Relaxed structures: B5N2P3

In B5N2P3, every P atom was replaced by As or Sb. Each began in the structure of B5N2P3, and the atoms and the lattice relaxed within its symmetry.

B5N2As3 (Imm2), held on the lattice of B5N2P3, relaxed in PBE (VASP):
{"group": "Imm2", "cell": {"a": 2.971, "b": 14.792, "c": 4.216}, "sites": [["As", "2a", 0, 0, 0.2504], ["As", "4d", 0, 0.1991, 0.2479], ["B", "2b", 0, 0.5, 0.054], ["B", "4d", 0, 0.099, 0.9346], ["B", "4d", 0, 0.3227, 0.0442], ["N", "4d", 0, 0.409, 0.246]]}
